Relaxed structures: Ba6SSe5

In Ba6SSe5, one Se atom in 15 (site 2 of 3) was replaced by P, Te or I. All runs used one cell of 36 atoms, in which the atoms and the lattice relaxed.

P substituting for Se (site 2 of 3) in Ba6SSe5 (C2/m), 1 in 15, spin-polarized, relaxed in r2SCAN:
36
Lattice="1.33 -7.0259 7.646 1.33 7.0259 7.646 -10.7626 0 7.6699" pbc="T T T"
Se -1.35 -2.34 3.827
Se -1.35 2.343 3.827
Ba -8.003 0.012 5.726
Ba 0.031 0.005 5.718
Ba -4.065 2.31 5.722
Se -2.72 -0.009 7.649
Se -2.693 4.671 7.65
Se -2.724 -4.661 7.65
Se 1.322 -2.355 7.65
Se -10.743 -0.009 7.675
Ba -9.382 -2.304 9.626
Ba -1.351 -2.305 9.581
Ba -5.46 0.012 9.597
Ba -9.399 2.31 9.602
Ba -1.334 2.301 9.573
S -4.044 -7.017 11.463
Se -4.064 -2.341 11.467
S -8.09 0.009 11.506
S -0.02 -0.001 11.473
Se -4.041 2.33 11.462
Se -8.069 4.685 11.503
Ba -2.752 4.722 13.344
Ba -6.767 -2.307 13.382
Ba 1.31 -2.305 13.365
Ba -2.669 -0.005 13.36
Ba -6.737 2.291 13.379
Ba 1.293 2.301 13.372
Se -5.402 -4.651 15.308
Se -5.402 -0.021 15.308
Se -9.41 2.365 15.32
P -5.402 4.672 15.308
Ba -4.036 -2.307 17.234
Ba -0.072 0.005 17.228
Ba -4.066 2.291 17.237
Ba -8.134 -0.005 17.256
Se -6.762 2.33 19.154

P substituting for Se (site 2 of 3) in Ba6SSe5 (C2/m), 1 in 15, spin-polarized, relaxed in PBEsol:
36
Lattice="1.3335 -6.9095 7.5172 1.3335 6.9095 7.5172 -10.6173 0 7.5106" pbc="T T T"
Se -1.325 -2.3 3.757
Se -1.325 2.299 3.757
Ba -4.013 -2.266 5.626
Ba -7.915 -0.005 5.612
Ba 0.054 0.004 5.614
Ba -4.004 2.266 5.617
Se -2.648 -4.586 7.511
Se 1.333 -2.32 7.514
Se -2.648 -0.003 7.513
Se 1.332 2.323 7.521
Se -2.649 4.59 7.519
Se 1.331 6.907 7.52
Ba -9.255 -2.266 9.4
Ba -1.298 -2.266 9.416
Ba -5.352 -0.005 9.414
Ba -9.263 2.266 9.408
Ba -1.303 2.261 9.412
S -3.975 -6.907 11.271
Se -3.969 -2.301 11.275
S -7.959 0.002 11.271
S 0.008 0.003 11.275
Se -3.978 2.299 11.274
Ba -6.647 -2.265 13.127
Ba 1.315 -2.266 13.133
Ba -2.603 -0.002 13.129
Ba -6.651 2.268 13.134
Ba 1.32 2.261 13.137
Se -5.3 -4.583 15.03
Se -5.3 -0.006 15.03
P -5.3 4.593 15.03
Ba -3.953 -2.265 16.933
Ba -7.997 -0.002 16.931
Ba -0.037 0.004 16.936
Ba -3.95 2.268 16.926
Se -6.632 -2.301 18.785
Se -6.623 2.299 18.786

P substituting for Se (site 2 of 3) in Ba6SSe5 (C2/m), 1 in 15, spin-polarized, relaxed in HSE06:
36
Lattice="1.3264 -7.0135 7.6282 1.3264 7.0135 7.6282 -10.745 0 7.654" pbc="T T T"
Se -1.349 -2.336 3.818
Ba -7.986 0.014 5.715
Ba 0.031 0.005 5.703
Ba -4.059 2.305 5.708
Se -2.72 -4.655 7.633
Se 1.319 -2.349 7.633
Se -2.718 -0.008 7.632
Se -2.69 4.664 7.632
Se -10.725 -0.008 7.659
Ba -9.368 -2.299 9.608
Ba -1.351 -2.3 9.558
Ba -5.456 0.014 9.576
Ba -9.384 2.305 9.583
Ba -1.332 2.296 9.552
S -4.039 -7.004 11.437
Se -0.022 -4.673 11.447
Se -4.062 -2.337 11.438
S -0.022 -0.002 11.447
Se -4.037 2.326 11.436
S -8.077 0.01 11.482
Se -8.054 4.676 11.481
Ba 1.306 -2.3 13.336
Ba -2.665 -0.005 13.327
Ba 1.288 2.296 13.341
Ba -2.748 4.715 13.311
Ba -6.759 -2.302 13.352
Ba -6.726 2.284 13.351
Se -5.395 -4.642 15.274
Se -5.395 -0.022 15.274
Se -9.396 2.359 15.286
P -5.395 4.665 15.274
Ba -4.031 -2.302 17.196
Ba -8.125 -0.005 17.221
Ba -0.076 0.005 17.19
Ba -4.064 2.284 17.196
Se -6.752 2.326 19.111

Te substituting for Se (site 2 of 3) in Ba6SSe5 (C2/m), 1 in 15, relaxed in r2SCAN:
36
Lattice="1.352 -7.0377 7.662 1.352 7.0377 7.662 -10.8392 0 7.6685" pbc="T T T"
Se -1.356 -2.344 3.832
S -5.4 -0.009 3.841
Se -1.356 2.343 3.832
Ba -4.01 -2.304 5.693
Ba 0.037 0.006 5.728
Ba -4.081 2.31 5.746
Se -2.698 -4.685 7.67
Se 1.347 -2.357 7.654
Se -2.698 0.007 7.672
Se 1.338 2.353 7.656
Se -2.707 4.68 7.672
Ba -1.397 -7.032 9.598
Ba -9.541 -2.304 9.64
Ba -1.338 -2.309 9.602
Ba -9.47 2.31 9.587
Ba -1.333 2.304 9.594
Ba -5.426 0.059 9.655
Se -4.059 -2.345 11.511
S -8.151 -0.009 11.491
S -0.004 0.001 11.494
Se -4.049 2.359 11.51
Ba -6.773 -6.978 13.339
Ba -6.843 2.245 13.344
Ba -6.798 -2.312 13.389
Ba 1.33 -2.309 13.386
Ba -2.666 0.001 13.398
Ba 1.325 2.304 13.394
Se -5.424 -4.671 15.328
Se -5.424 -0.012 15.328
Se 2.691 0.007 15.316
Te -5.424 4.667 15.328
Ba -4.049 -2.312 17.267
Ba -8.181 0.001 17.259
Ba -4.004 2.245 17.312
Se -6.788 -2.345 19.146
Se -6.798 2.359 19.147

Te substituting for Se (site 2 of 3) in Ba6SSe5 (C2/m), 1 in 15, relaxed in PBEsol:
36
Lattice="1.3311 -6.9318 7.547 1.3311 6.9318 7.547 -10.6755 0 7.5541" pbc="T T T"
Se -1.336 -2.308 3.775
S -5.318 -0.012 3.788
Se -1.336 2.306 3.775
Ba -3.95 -2.267 5.609
Ba 0.038 0.005 5.642
Ba -4.02 2.274 5.658
Se 1.327 -2.326 7.539
Se 1.319 2.322 7.54
Se -2.659 -4.61 7.556
Se -2.659 0.007 7.558
Se -2.667 4.606 7.557
Ba -9.327 2.274 9.445
Ba -9.397 -2.267 9.495
Ba -1.317 -2.273 9.46
Ba -5.347 0.059 9.511
Ba -1.313 2.269 9.453
Ba -5.318 4.656 9.464
Se -3.999 -2.309 11.337
S -8.029 -0.012 11.316
S -0.004 0.001 11.322
Se -3.987 2.326 11.341
Ba -6.669 -6.873 13.139
Ba -6.741 2.209 13.142
Ba -6.697 -2.276 13.187
Ba 1.309 -2.273 13.183
Ba -2.625 0.002 13.197
Ba 1.304 2.269 13.19
Se -5.342 -4.599 15.099
Se -5.342 -0.01 15.099
Se 2.65 0.007 15.085
Te -5.342 4.592 15.099
Ba -8.059 0.002 17
Ba -0.047 0.005 17.002
Ba -3.943 2.209 17.055
Se -6.685 -2.309 18.861
Se -6.697 2.326 18.856

Te substituting for Se (site 2 of 3) in Ba6SSe5 (C2/m), 1 in 15, relaxed in HSE06:
36
Lattice="1.3494 -7.0223 7.6447 1.3494 7.0223 7.6447 -10.8164 0 7.6507" pbc="T T T"
Se -1.353 -2.339 3.823
S -5.39 -0.007 3.831
Se -1.353 2.338 3.823
Ba -4.003 -2.297 5.678
Ba 0.039 0.007 5.715
Ba -4.073 2.305 5.732
Se 1.345 -2.351 7.637
Se 1.336 2.347 7.639
Se -2.692 -4.675 7.652
Se -2.693 0.007 7.654
Se -2.701 4.671 7.655
Ba -1.395 -7.016 9.577
Ba -9.519 -2.297 9.619
Ba -1.334 -2.303 9.581
Ba -5.416 0.058 9.634
Ba -9.449 2.305 9.565
Ba -1.329 2.297 9.572
Se -4.05 -2.34 11.484
S -8.132 -0.007 11.467
S -0.003 0.001 11.468
Se -4.041 2.354 11.483
Ba -6.757 -6.964 13.308
Ba -6.829 2.239 13.315
Ba -6.784 -2.306 13.359
Ba 1.327 -2.303 13.355
Ba -2.659 0.001 13.366
Ba 1.322 2.297 13.364
Se -5.412 -4.662 15.293
Se -5.412 -0.012 15.293
Se 2.686 0.007 15.282
Te -5.412 4.656 15.293
Ba -4.04 -2.306 17.228
Ba -8.165 0.001 17.221
Ba -3.994 2.239 17.272
Se -6.773 -2.34 19.103
Se -6.783 2.354 19.104

I substituting for Se (site 2 of 3) in Ba6SSe5 (C2/m), 1 in 15, relaxed in r2SCAN:
36
Lattice="1.3483 -7.0241 7.6494 1.3483 7.0241 7.6494 -10.8189 0 7.6576" pbc="T T T"
Se -1.354 -2.336 3.826
Se -1.354 2.334 3.826
S -5.401 -0.032 3.867
Ba -3.941 -2.293 5.647
Ba 0.026 0.012 5.728
Ba -4.064 2.312 5.74
Se 1.345 -2.353 7.637
Se -2.72 -4.66 7.657
Se -2.724 -0.003 7.666
Se -6.763 2.328 7.655
Se -2.704 4.671 7.665
Ba -1.385 -7.012 9.573
Ba -1.332 -2.304 9.591
Ba -9.462 2.312 9.57
Ba -1.328 2.295 9.578
Ba -9.586 -2.293 9.663
Ba -5.378 0.119 9.681
S -8.126 -0.032 11.442
Se -4.077 -2.341 11.463
S -0.005 0.006 11.475
Se -4.055 2.379 11.526
Se -8.101 4.683 11.496
Ba -6.8 -6.905 13.278
Ba -6.879 2.171 13.274
Ba -6.784 -2.308 13.375
Ba 1.321 -2.304 13.36
Ba -2.656 -0.002 13.378
Ba 1.317 2.295 13.373
Se -5.415 0.021 15.304
Se -9.458 2.364 15.302
I -5.415 4.645 15.304
Se -9.454 7.021 15.293
Ba -4.045 -2.308 17.234
Ba -8.174 -0.002 17.231
Ba -3.951 2.171 17.334
Se -6.775 2.379 19.083

I substituting for Se (site 2 of 3) in Ba6SSe5 (C2/m), 1 in 15, relaxed in PBEsol:
36
Lattice="1.3277 -6.918 7.5338 1.3277 6.918 7.5338 -10.6536 0 7.5419" pbc="T T T"
Se -1.333 -2.3 3.768
S -5.316 -0.033 3.809
Se -1.333 2.298 3.768
Ba -3.885 -2.258 5.565
Ba 0.028 0.011 5.641
Ba -4.003 2.275 5.651
Se -2.678 -4.587 7.54
Se 1.324 -2.321 7.521
Se -6.66 2.297 7.539
Se -2.662 4.597 7.549
Se -2.683 -0.003 7.551
Ba -1.366 -6.907 9.43
Ba -1.31 -2.268 9.447
Ba -9.316 2.275 9.428
Ba -1.308 2.259 9.436
Ba -9.435 -2.258 9.513
Ba -5.301 0.113 9.532
Se -4.015 -2.305 11.289
S -8.003 -0.033 11.269
S -0.005 0.007 11.302
Se -7.977 4.613 11.323
Se -3.992 2.343 11.353
Ba -6.691 -6.805 13.081
Ba -6.772 2.141 13.075
Ba -6.682 -2.271 13.171
Ba 1.299 -2.268 13.158
Ba -2.614 -0.002 13.175
Ba 1.297 2.259 13.168
Se -5.332 0.022 15.073
Se -9.314 2.331 15.072
I -5.332 4.571 15.073
Se -9.309 6.915 15.061
Ba -3.982 -2.271 16.975
Ba -8.05 -0.002 16.971
Ba -3.893 2.141 17.071
Se -6.672 2.343 18.793

I substituting for Se (site 2 of 3) in Ba6SSe5 (C2/m), 1 in 15, relaxed in HSE06:
36
Lattice="1.346 -7.0109 7.6323 1.346 7.0109 7.6323 -10.8011 0 7.6406" pbc="T T T"
Se -1.352 -2.333 3.818
Se -1.352 2.329 3.818
S -5.392 -0.031 3.858
Ba -3.933 -2.288 5.631
Ba 0.028 0.014 5.717
Ba -4.059 2.309 5.727
Se -2.716 -4.65 7.638
Se 1.342 -2.348 7.618
Se -2.722 -0.005 7.648
Se -6.752 2.322 7.638
Se -2.699 4.663 7.649
Ba -9.445 2.309 9.548
Ba -1.385 -6.997 9.551
Ba -9.571 -2.288 9.645
Ba -1.328 -2.3 9.57
Ba -1.327 2.288 9.555
Ba -5.369 0.121 9.663
Se -4.071 -2.337 11.437
S -8.112 -0.031 11.417
S -0.006 0.008 11.45
Se -4.048 2.375 11.501
Se -8.087 4.674 11.471
Ba -6.789 -6.89 13.245
Ba -6.871 2.164 13.242
Ba -6.772 -2.304 13.347
Ba 1.317 -2.3 13.329
Ba -2.651 -0.004 13.347
Ba 1.316 2.288 13.345
Se -5.406 0.022 15.27
Se -9.442 2.361 15.27
I -5.406 4.636 15.27
Se -9.437 7.006 15.26
Ba -4.04 -2.304 17.194
Ba -8.161 -0.004 17.193
Ba -3.941 2.164 17.299
Se -6.764 2.375 19.039
